Relaxed structures: Pd8Cu3

In Pd8Cu3, every Cu atom was replaced by Zn or Ag. Each began in the structure of Pd8Cu3, and the atoms and the lattice relaxed within its symmetry.

Pd8Zn3 (C2/m), relaxed in PBEsol (VASP):
{"group": "C2/m", "cell": {"a": 8.569, "b": 3.806, "c": 9.974, "beta": 105.89}, "sites": [["Pd", "4i", 0.0459, 0.5, 0.8173], ["Pd", "4i", 0.1326, 0.5, 0.4561], ["Pd", "4i", 0.1833, 0, 0.2743], ["Pd", "4i", 0.2236, 0.5, 0.0892], ["Zn", "2a", 0, 0, 0], ["Zn", "4i", 0.0937, 0, 0.6413]]}

Pd8Ag3 (C2/m), relaxed in PBEsol (VASP):
{"group": "C2/m", "cell": {"a": 8.819, "b": 3.918, "c": 9.912, "beta": 104.71}, "sites": [["Ag", "2a", 0, 0, 0], ["Ag", "4i", 0.0894, 0, 0.6368], ["Pd", "4i", 0.0437, 0.5, 0.8182], ["Pd", "4i", 0.1384, 0.5, 0.4528], ["Pd", "4i", 0.1843, 0, 0.2715], ["Pd", "4i", 0.2275, 0.5, 0.0902]]}

Pd8Ag3 (C2/m), held on the lattice of Pd8Cu3, relaxed in r2SCAN (VASP):
{"group": "C2/m", "cell": {"a": 8.667, "b": 3.799, "c": 9.769, "beta": 104.73}, "sites": [["Ag", "2a", 0, 0, 0], ["Ag", "4i", 0.0897, 0, 0.6364], ["Pd", "4i", 0.0441, 0.5, 0.8182], ["Pd", "4i", 0.138, 0.5, 0.4529], ["Pd", "4i", 0.1836, 0, 0.2713], ["Pd", "4i", 0.228, 0.5, 0.0905]]}

Pd8Ag3 (C2/m), held on the lattice of Pd8Cu3, relaxed in PBEsol (VASP):
{"group": "C2/m", "cell": {"a": 8.569, "b": 3.776, "c": 9.688, "beta": 104.84}, "sites": [["Ag", "2a", 0, 0, 0], ["Ag", "4i", 0.0899, 0, 0.6364], ["Pd", "4i", 0.0442, 0.5, 0.8182], ["Pd", "4i", 0.1379, 0.5, 0.4532], ["Pd", "4i", 0.1833, 0, 0.2715], ["Pd", "4i", 0.2279, 0.5, 0.0905]]}
